Relaxed structures: La2Au6Al

Films of La2Au6Al with (11-20) faces were cut to different thicknesses. Each has the bulk's composition, and bare surfaces. Indices refer to the conventional cell of the ordered crystal (P-3m1). The in-plane lattice was held at the bulk's, and all atoms relaxed.

The (11-20) surface of La2Au6Al (P-3m1), 6.3 Å film, relaxed in r2SCAN:
18
Lattice="5.5679 0 0 0 11.0175 0 0 0 19.0338" pbc="T T F"
Au 1.625 0.87 6.525
Au 3.943 10.148 6.525
La 4.522 1.726 7.95
Au 1.477 3.484 7.961
Au 4.091 7.534 7.961
La 1.045 9.292 7.95
Al 0 5.509 8.11
Au 3.78 4.416 9.474
Au 1.788 6.601 9.474
Au 1.788 1.092 9.56
Au 3.78 9.925 9.56
Al 0 0 10.924
Au 4.091 2.025 11.073
La 1.045 3.783 11.083
La 4.522 7.235 11.083
Au 1.477 8.993 11.073
Au 3.943 4.639 12.509
Au 1.625 6.379 12.509

The (11-20) surface of La2Au6Al (P-3m1), 6.3 Å film, relaxed in PBEsol:
18
Lattice="5.5445 0 0 0 10.8516 0 0 0 19.0338" pbc="T T F"
Au 1.637 0.863 6.592
Au 3.907 9.988 6.592
La 4.504 1.7 7.986
Au 1.487 3.417 7.98
Au 4.058 7.435 7.98
La 1.041 9.152 7.986
Al 0 5.426 8.098
Au 3.75 4.364 9.471
Au 1.794 6.487 9.471
Au 1.794 1.061 9.563
Au 3.75 9.79 9.563
Al 0 0 10.936
La 1.041 3.726 11.048
La 4.504 7.126 11.048
Au 4.058 2.009 11.054
Au 1.487 8.843 11.054
Au 3.907 4.562 12.442
Au 1.637 6.289 12.442

The (11-20) surface of La2Au6Al (P-3m1), 9.4 Å film, relaxed in r2SCAN:
27
Lattice="5.5679 0 0 0 11.0175 0 0 0 22.1668" pbc="T T F"
Au 1.628 0.873 6.481
Au 3.94 10.144 6.481
La 4.484 1.797 7.892
Au 1.48 3.502 7.939
Au 4.088 7.515 7.939
La 1.084 9.22 7.892
Al 0 5.509 8.198
Au 1.653 0.985 9.41
Au 3.915 10.032 9.41
Au 3.746 4.434 9.604
Au 1.822 6.584 9.604
Al 0 0 11.083
Au 3.804 1.923 11.083
La 0.882 3.672 11.083
La 4.686 7.346 11.083
Au 1.764 9.094 11.083
Au 3.746 4.434 12.563
Au 1.822 6.584 12.563
Au 1.653 0.985 12.757
Au 3.915 10.032 12.757
Al 0 5.509 13.969
Au 1.48 3.502 14.228
Au 4.088 7.515 14.228
La 4.484 1.797 14.275
La 1.084 9.22 14.275
Au 1.628 0.873 15.686
Au 3.94 10.144 15.686

The (11-20) surface of La2Au6Al (P-3m1), 9.4 Å film, relaxed in PBEsol:
27
Lattice="5.5445 0 0 0 10.8516 0 0 0 22.1668" pbc="T T F"
Au 1.64 0.87 6.558
Au 3.905 9.982 6.558
La 4.471 1.769 7.938
La 1.073 9.083 7.938
Au 1.492 3.433 7.989
Au 4.053 7.419 7.989
Al 0 5.426 8.228
Au 1.667 0.96 9.438
Au 3.877 9.892 9.438
Au 3.713 4.364 9.625
Au 1.832 6.488 9.625
Al 0 0 11.083
Au 3.781 1.898 11.083
La 0.882 3.626 11.083
La 4.663 7.225 11.083
Au 1.764 8.954 11.083
Au 3.713 4.364 12.541
Au 1.832 6.488 12.541
Au 1.667 0.96 12.728
Au 3.877 9.892 12.728
Al 0 5.426 13.939
La 4.471 1.769 14.229
Au 1.492 3.433 14.177
Au 4.053 7.419 14.177
La 1.073 9.083 14.229
Au 1.64 0.87 15.609
Au 3.905 9.982 15.609

The (11-20) surface of La2Au6Al (P-3m1), 12.5 Å film, relaxed in r2SCAN:
36
Lattice="5.5679 0 0 0 11.0175 0 0 0 25.2998" pbc="T T F"
Au 1.638 0.892 6.458
Au 3.93 10.126 6.458
La 4.459 1.771 7.863
Au 1.461 3.467 7.925
Au 4.106 7.551 7.925
La 1.109 9.246 7.863
Al 0 5.509 8.131
Au 1.627 0.934 9.453
Au 3.751 4.424 9.522
Au 1.817 6.594 9.522
Au 3.941 10.083 9.453
La 0.921 3.661 11.049
La 4.646 7.356 11.049
Au 3.826 1.93 11.057
Au 1.742 9.088 11.057
Al 0 0 11.218
Au 3.828 4.51 12.451
Au 1.74 6.508 12.451
Au 1.74 0.999 12.848
Au 3.828 10.019 12.848
Al 0 5.509 14.081
Au 1.742 3.579 14.243
Au 3.826 7.439 14.243
La 4.646 1.848 14.25
La 0.921 9.17 14.25
Au 1.817 1.085 15.778
Au 3.941 4.575 15.847
Au 1.627 6.443 15.847
Au 3.751 9.932 15.778
Al 0 0 17.169
Au 4.106 2.042 17.375
La 1.109 3.738 17.436
La 4.459 7.28 17.436
Au 1.461 8.976 17.375
Au 3.93 4.617 18.842
Au 1.638 6.4 18.842

The (11-20) surface of La2Au6Al (P-3m1), 12.5 Å film, relaxed in PBEsol:
36
Lattice="5.5445 0 0 0 10.8516 0 0 0 25.2998" pbc="T T F"
Au 1.645 0.88 6.559
Au 3.899 9.972 6.559
La 4.431 1.752 7.923
La 1.113 9.1 7.923
Au 1.462 3.389 8.003
Au 4.083 7.462 8.003
Al 0 5.426 8.188
Au 1.616 0.894 9.505
Au 3.928 9.957 9.505
Au 3.711 4.355 9.562
Au 1.834 6.497 9.562
Au 3.79 1.891 11.065
La 0.91 3.606 11.071
La 4.634 7.246 11.071
Au 1.754 8.961 11.065
Al 0 0 11.281
Au 3.787 4.426 12.438
Au 1.758 6.426 12.438
Au 1.758 1 12.862
Au 3.787 9.851 12.862
Al 0 5.426 14.019
La 4.634 1.82 14.229
Au 1.754 3.535 14.235
Au 3.79 7.317 14.235
La 0.91 9.032 14.229
Au 1.834 1.071 15.738
Au 3.711 9.781 15.738
Au 3.928 4.532 15.794
Au 1.616 6.32 15.794
Al 0 0 17.112
Au 4.083 2.037 17.297
Au 1.462 8.815 17.297
La 1.113 3.674 17.377
La 4.431 7.178 17.377
Au 3.899 4.546 18.74
Au 1.645 6.306 18.74
